Relaxed structures: Rh5Pt4

A uniaxial stress strained Rh5Pt4 along [110]. Positive strain is tensile. Indices refer to the conventional cell of the ordered crystal (I4/mmm). On the cubic axes of the simpler crystal in which Rh and Pt aren't told apart, [110] is of the type <100>. The atoms and the rest of the lattice relaxed, so that the only stress is the imposed one.

Rh5Pt4 (I4/mmm), relaxed in r2SCAN (VASP):
{"group": "I4/mmm", "cell": {"a": 8.208, "c": 3.863}, "sites": [["Pt", "8h", 0.1668, 0.1668, 0.5], ["Rh", "2a", 0, 0, 0], ["Rh", "8i", 0, 0.3377, 0]]}

Rh5Pt4 (I4/mmm), relaxed in PBEsol (VASP):
{"group": "I4/mmm", "cell": {"a": 8.15, "c": 3.837}, "sites": [["Pt", "8h", 0.1668, 0.1668, 0.5], ["Rh", "2a", 0, 0, 0], ["Rh", "8i", 0, 0.3373, 0]]}

Rh5Pt4 (I4/mmm), -0.75% uniaxial strain along [110], relaxed in r2SCAN (VASP):
{"group": "Fmmm", "cell": {"a": 3.873, "b": 11.522, "c": 11.638}, "sites": [["Pt", "8h", 0, 0.1668, 0.5], ["Pt", "8i", 0, 0, 0.3332], ["Rh", "4a", 0, 0, 0], ["Rh", "16m", 0, 0.1688, 0.1688]]}

Rh5Pt4 (I4/mmm), -0.75% uniaxial strain along [110], relaxed in PBEsol (VASP):
{"group": "Fmmm", "cell": {"a": 3.847, "b": 11.44, "c": 11.556}, "sites": [["Pt", "8h", 0, 0.1668, 0.5], ["Pt", "8i", 0, 0, 0.3332], ["Rh", "4a", 0, 0, 0], ["Rh", "16m", 0, 0.1686, 0.1687]]}

Rh5Pt4 (I4/mmm), +0.75% uniaxial strain along [110], relaxed in r2SCAN (VASP):
{"group": "Fmmm", "cell": {"a": 3.853, "b": 11.579, "c": 11.696}, "sites": [["Pt", "8h", 0, 0.1668, 0.5], ["Pt", "8i", 0, 0, 0.3333], ["Rh", "4a", 0, 0, 0], ["Rh", "16m", 0, 0.1688, 0.1689]]}

Rh5Pt4 (I4/mmm), +0.75% uniaxial strain along [110], relaxed in PBEsol (VASP):
{"group": "Fmmm", "cell": {"a": 3.827, "b": 11.498, "c": 11.613}, "sites": [["Pt", "8h", 0, 0.1668, 0.5], ["Pt", "8i", 0, 0, 0.3333], ["Rh", "4a", 0, 0, 0], ["Rh", "16m", 0, 0.1687, 0.1687]]}

Rh5Pt4 (I4/mmm), +1.5% uniaxial strain along [110], relaxed in r2SCAN (VASP):
{"group": "Fmmm", "cell": {"a": 3.843, "b": 11.552, "c": 11.783}, "sites": [["Pt", "8h", 0, 0.1668, 0.5], ["Pt", "8i", 0, 0, 0.3333], ["Rh", "4a", 0, 0, 0], ["Rh", "16m", 0, 0.1688, 0.169]]}

Rh5Pt4 (I4/mmm), +1.5% uniaxial strain along [110], relaxed in PBEsol (VASP):
{"group": "Fmmm", "cell": {"a": 3.817, "b": 11.471, "c": 11.699}, "sites": [["Pt", "8h", 0, 0.1668, 0.5], ["Pt", "8i", 0, 0, 0.3333], ["Rh", "4a", 0, 0, 0], ["Rh", "16m", 0, 0.1687, 0.1688]]}

Rh5Pt4 (I4/mmm), +1.5% uniaxial strain along [110], other dimensions held, relaxed in r2SCAN (VASP):
{"group": "Fmmm", "cell": {"a": 3.863, "b": 11.609, "c": 11.783}, "sites": [["Pt", "8h", 0, 0.1668, 0.5], ["Pt", "8i", 0, 0, 0.3333], ["Rh", "4a", 0, 0, 0], ["Rh", "16m", 0, 0.1689, 0.169]]}

Rh5Pt4 (I4/mmm), +1.5% uniaxial strain along [110], other dimensions held, relaxed in PBEsol (VASP):
{"group": "Fmmm", "cell": {"a": 3.837, "b": 11.527, "c": 11.699}, "sites": [["Pt", "8h", 0, 0.1668, 0.5], ["Pt", "8i", 0, 0, 0.3333], ["Rh", "4a", 0, 0, 0], ["Rh", "16m", 0, 0.1687, 0.1688]]}
